Relaxed structures: W3Mo2

A uniaxial stress strained W3Mo2 along [001]. Positive strain is tensile. Indices refer to the conventional cell of the ordered crystal (Fmmm). On the cubic axes of the simpler crystal in which Mo and W aren't told apart, [001] is of the type <110>. The atoms and the rest of the lattice relaxed, so that the only stress is the imposed one.

W3Mo2 (Fmmm), relaxed in MS2 (VASP):
{"group": "Fmmm", "cell": {"a": 3.151, "b": 4.471, "c": 22.246}, "sites": [["Mo", "8i", 0, 0, 0.4001], ["W", "4a", 0, 0, 0], ["W", "8i", 0, 0, 0.1999]]}

W3Mo2 (Fmmm), relaxed in LDA (SIESTA):
{"group": "Fmmm", "cell": {"a": 3.13, "b": 4.437, "c": 22.099}, "sites": [["Mo", "8i", 0, 0, 0.4001], ["W", "4a", 0, 0, 0], ["W", "8i", 0, 0, 0.1999]]}

W3Mo2 (Fmmm), -1.5% uniaxial strain along [001], relaxed in r2SCAN (VASP):
{"group": "Fmmm", "cell": {"a": 3.176, "b": 4.515, "c": 22.0}, "sites": [["Mo", "8i", 0, 0, 0.4002], ["W", "4a", 0, 0, 0], ["W", "8i", 0, 0, 0.1999]]}

W3Mo2 (Fmmm), -1.5% uniaxial strain along [001], relaxed in PBEsol (VASP):
{"group": "Fmmm", "cell": {"a": 3.158, "b": 4.484, "c": 21.872}, "sites": [["Mo", "8i", 0, 0, 0.4002], ["W", "4a", 0, 0, 0], ["W", "8i", 0, 0, 0.1998]]}

W3Mo2 (Fmmm), -1.5% uniaxial strain along [001], relaxed in LDA (SIESTA):
{"group": "Fmmm", "cell": {"a": 3.142, "b": 4.463, "c": 21.768}, "sites": [["Mo", "8i", 0, 0, 0.4002], ["W", "4a", 0, 0, 0], ["W", "8i", 0, 0, 0.1998]]}

W3Mo2 (Fmmm), -0.75% uniaxial strain along [001], relaxed in r2SCAN (VASP):
{"group": "Fmmm", "cell": {"a": 3.17, "b": 4.503, "c": 22.167}, "sites": [["Mo", "8i", 0, 0, 0.4001], ["W", "4a", 0, 0, 0], ["W", "8i", 0, 0, 0.1999]]}

W3Mo2 (Fmmm), -0.75% uniaxial strain along [001], relaxed in PBEsol (VASP):
{"group": "Fmmm", "cell": {"a": 3.152, "b": 4.472, "c": 22.039}, "sites": [["Mo", "8i", 0, 0, 0.4002], ["W", "4a", 0, 0, 0], ["W", "8i", 0, 0, 0.1998]]}

W3Mo2 (Fmmm), -0.75% uniaxial strain along [001], relaxed in LDA (SIESTA):
{"group": "Fmmm", "cell": {"a": 3.136, "b": 4.45, "c": 21.934}, "sites": [["Mo", "8i", 0, 0, 0.4002], ["W", "4a", 0, 0, 0], ["W", "8i", 0, 0, 0.1998]]}

W3Mo2 (Fmmm), +0.75% uniaxial strain along [001], relaxed in r2SCAN (VASP):
{"group": "Fmmm", "cell": {"a": 3.158, "b": 4.478, "c": 22.502}, "sites": [["Mo", "8i", 0, 0, 0.4001], ["W", "4a", 0, 0, 0], ["W", "8i", 0, 0, 0.2]]}

W3Mo2 (Fmmm), +0.75% uniaxial strain along [001], relaxed in PBEsol (VASP):
{"group": "Fmmm", "cell": {"a": 3.14, "b": 4.449, "c": 22.372}, "sites": [["Mo", "8i", 0, 0, 0.4002], ["W", "4a", 0, 0, 0], ["W", "8i", 0, 0, 0.1998]]}

W3Mo2 (Fmmm), +0.75% uniaxial strain along [001], relaxed in LDA (SIESTA):
{"group": "Fmmm", "cell": {"a": 3.125, "b": 4.425, "c": 22.265}, "sites": [["Mo", "8i", 0, 0, 0.4001], ["W", "4a", 0, 0, 0], ["W", "8i", 0, 0, 0.1999]]}

W3Mo2 (Fmmm), +1.5% uniaxial strain along [001], relaxed in r2SCAN (VASP):
{"group": "Fmmm", "cell": {"a": 3.154, "b": 4.465, "c": 22.67}, "sites": [["Mo", "8i", 0, 0, 0.4001], ["W", "4a", 0, 0, 0], ["W", "8i", 0, 0, 0.2]]}

W3Mo2 (Fmmm), +1.5% uniaxial strain along [001], relaxed in PBEsol (VASP):
{"group": "Fmmm", "cell": {"a": 3.134, "b": 4.437, "c": 22.538}, "sites": [["Mo", "8i", 0, 0, 0.4001], ["W", "4a", 0, 0, 0], ["W", "8i", 0, 0, 0.1999]]}

W3Mo2 (Fmmm), +1.5% uniaxial strain along [001], relaxed in MS2 (VASP):
{"group": "Fmmm", "cell": {"a": 3.14, "b": 4.447, "c": 22.58}, "sites": [["Mo", "8i", 0, 0, 0.4], ["W", "4a", 0, 0, 0], ["W", "8i", 0, 0, 0.2]]}

W3Mo2 (Fmmm), +1.5% uniaxial strain along [001], relaxed in LDA (SIESTA):
{"group": "Fmmm", "cell": {"a": 3.119, "b": 4.413, "c": 22.431}, "sites": [["Mo", "8i", 0, 0, 0.4001], ["W", "4a", 0, 0, 0], ["W", "8i", 0, 0, 0.1999]]}

W3Mo2 (Fmmm), +1.5% uniaxial strain along [001], other dimensions held, relaxed in r2SCAN (VASP):
{"group": "Fmmm", "cell": {"a": 3.164, "b": 4.491, "c": 22.67}, "sites": [["Mo", "8i", 0, 0, 0.4001], ["W", "4a", 0, 0, 0], ["W", "8i", 0, 0, 0.2]]}

W3Mo2 (Fmmm), +1.5% uniaxial strain along [001], other dimensions held, relaxed in PBEsol (VASP):
{"group": "Fmmm", "cell": {"a": 3.145, "b": 4.46, "c": 22.538}, "sites": [["Mo", "8i", 0, 0, 0.4001], ["W", "4a", 0, 0, 0], ["W", "8i", 0, 0, 0.1999]]}

W3Mo2 (Fmmm), +1.5% uniaxial strain along [001], other dimensions held, relaxed in LDA (SIESTA):
{"group": "Fmmm", "cell": {"a": 3.13, "b": 4.437, "c": 22.431}, "sites": [["Mo", "8i", 0, 0, 0.4001], ["W", "4a", 0, 0, 0], ["W", "8i", 0, 0, 0.1999]]}
